Relaxed structures: NbPO5

One point defect at a time was put into NbPO5: O vacancy (next to 1 Nb); O interstitial. The perfect cell has 28 atoms. Its lattice was held, and the atoms relaxed.

A neutral O vacancy (next to 1 Nb) in NbPO5 (P4/nmm), 28-atom cell, spin-polarized, relaxed in PBEsol (Quantum ESPRESSO):
{"group": "I4mm", "cell": {"a": 9.124, "c": 8.138}, "sites": [["Nb", "2a", 0, 0, 0.4016], ["Nb", "2a", 0, 0, 0.8531], ["Nb", "4b", 0, 0.5, 0.1384], ["O", "2a", 0, 0, 0.6312], ["O", "4b", 0, 0.5, 0.3564], ["O", "8c", 0.1495, 0.1495, 0.8991], ["O", "8c", 0.156, 0.156, 0.3823], ["O", "16e", 0.151, 0.3457, 0.6078], ["P", "8c", 0.2493, 0.2493, 0.4986]]}
